Trigonal SrMn4O8 from first principles

The starting structure is that of SrNi4O8 (R-3m), with Ni replaced by Mn.

VASP relaxed the atoms and the lattice in PBE+U, with PBE PAW potentials (O, Mn_pv, Sr_sv), a 520 eV cutoff, Gaussian smearing of 0.05 eV, U = 3.9 eV on Mn d and 5×5×5 k-points along the computed cell's own vectors. r2SCAN was run once at that geometry, with no U, from the same starting spins. The spins are collinear and spin–orbit coupling is left out, so no moment has an orbital part. An atom's moment is the part within a sphere round it, so the atoms' moments needn't add up to the cell's. In a test, such moments on V to Ni lay typically 0.2 to 0.4 μB from measured ordered moments. In a test, a search of spin orders like the one below ended with antiparallel spins for three in four known antiferromagnets, and with parallel ones for seven in eight ferromagnets.

Computing times, on virtual CPUs of a shared server
Method | k-points | Work | Runs | Total CPU time
PBE+U (VASP) | 5×5×5 | 1 cell of 13 atoms, relaxed | 8 | 3.6 h
r2SCAN (VASP) | 5×5×5 | 1 cell of 13 atoms, fixed geometry | 1 | 28 min
A total includes any relaxation, mostly from another method's geometry, and further runs for band edges, spin states, other properties or references, whose cells and meshes can differ.

A machine-learned potential finds that the relaxed structure, once disturbed, distorts and gains about 22 meV per atom or more. In a metal, r2SCAN tends to overstate moments. The PBE+U formation energy is against the pure elements, each relaxed by the same method but with no U on Mn. It includes the fitted corrections of Wang et al. (2021) that the Materials Project uses: −0.687 eV for each O and −1.668 eV for each Mn. In a test on known compounds, such values lay typically 0.05 eV per atom from measured enthalpies, and over 0.18 in one case of ten. It doesn't show whether the crystal is stable against other compounds.

Property | Method and value
Net spin moment of the 13-atom cell | PBE+U gives 14.00 μB, r2SCAN gives 14.00 μB
Formation energy | PBE+U gives −2.137 eV/atom
Volume | PBE+U gives 14.40 Å³ per atom

In PBE+U the state given has parallel spins, and no gap or one of under 0.1 eV. Its spins started with sizes of 5 μB on Mn. The crystal was first relaxed from a start with parallel spins, and two other patterns of signs were then tried at that geometry. The first state is the one given. The nearest other had antiparallel spins that cancel, and lay 2 meV per atom of Mn above it. So small a difference leaves the true order open. The relaxation kept the symmetry of the atoms and their starting spins. Any distortions of under 0.02 Å were then averaged out.

The crystal is trigonal, R-3m (No. 166, hexagonal axes), with a = 5.988 Å, c = 18.078 Å. These and the sites are of the conventional cell, and the computed one has 13 atoms.

Element | Site | Position | Spin moment in PBE+U (μB) | Spin moment in r2SCAN (μB)
O | 6c | 0, 0, 0.2782 | −0.17 | −0.06
O | 18h | 0.1799, 0.3597, 0.0562 | −0.07 | 0.01
Mn | 9e | 0, 1/2, 0 | 3.34 | 3.14
Mn | 3a | 0, 0, 0 | 4.47 | 4.28
Sr | 3b | 0, 0, 1/2 | 0.02 | 0.02